Relaxed structures: Sr3Ru2O7

A uniaxial stress strained Sr3Ru2O7 along [110]. Positive strain is tensile. The atoms and the rest of the lattice relaxed, so that the only stress is the imposed one.

Sr3Ru2O7 (I4/mmm), -1.5% uniaxial strain along [110], spin-polarized, relaxed in PBEsol (VASP):
{"group": "Fmmm", "cell": {"a": 5.436, "b": 5.459, "c": 20.672}, "sites": [["O", "4b", 0, 0, 0.5], ["O", "8i", 0, 0, 0.3033], ["O", "16j", 0.25, 0.25, 0.0977], ["Ru", "8i", 0, 0, 0.4013], ["Sr", "4a", 0, 0, 0], ["Sr", "8i", 0, 0, 0.1861]]}

Sr3Ru2O7 (I4/mmm), -3% uniaxial strain along [110], spin-polarized, relaxed in PBEsol (VASP):
{"group": "Fmmm", "cell": {"a": 5.353, "b": 5.496, "c": 20.743}, "sites": [["O", "4a", 0, 0, 0], ["O", "8i", 0, 0, 0.1967], ["O", "16j", 0.25, 0.25, 0.0977], ["Ru", "8i", 0, 0, 0.0988], ["Sr", "4b", 0, 0, 0.5], ["Sr", "8i", 0, 0, 0.3136]]}

Sr3Ru2O7 (I4/mmm), -4.5% uniaxial strain along [110], spin-polarized, relaxed in PBEsol (VASP):
{"group": "Fmmm", "cell": {"a": 5.27, "b": 5.536, "c": 20.809}, "sites": [["O", "4b", 0, 0, 0.5], ["O", "8i", 0, 0, 0.3034], ["O", "16j", 0.25, 0.25, 0.0977], ["Ru", "8i", 0, 0, 0.4012], ["Sr", "4a", 0, 0, 0], ["Sr", "8i", 0, 0, 0.1865]]}

Sr3Ru2O7 (I4/mmm), -4.5% uniaxial strain along [110], other dimensions held, spin-polarized, relaxed in PBEsol (VASP):
{"group": "Fmmm", "cell": {"a": 5.27, "b": 5.518, "c": 20.302}, "sites": [["O", "4b", 0, 0, 0.5], ["O", "8i", 0, 0, 0.3023], ["O", "16j", 0.25, 0.25, 0.0976], ["Ru", "8i", 0, 0, 0.401], ["Sr", "4a", 0, 0, 0], ["Sr", "8i", 0, 0, 0.1862]]}
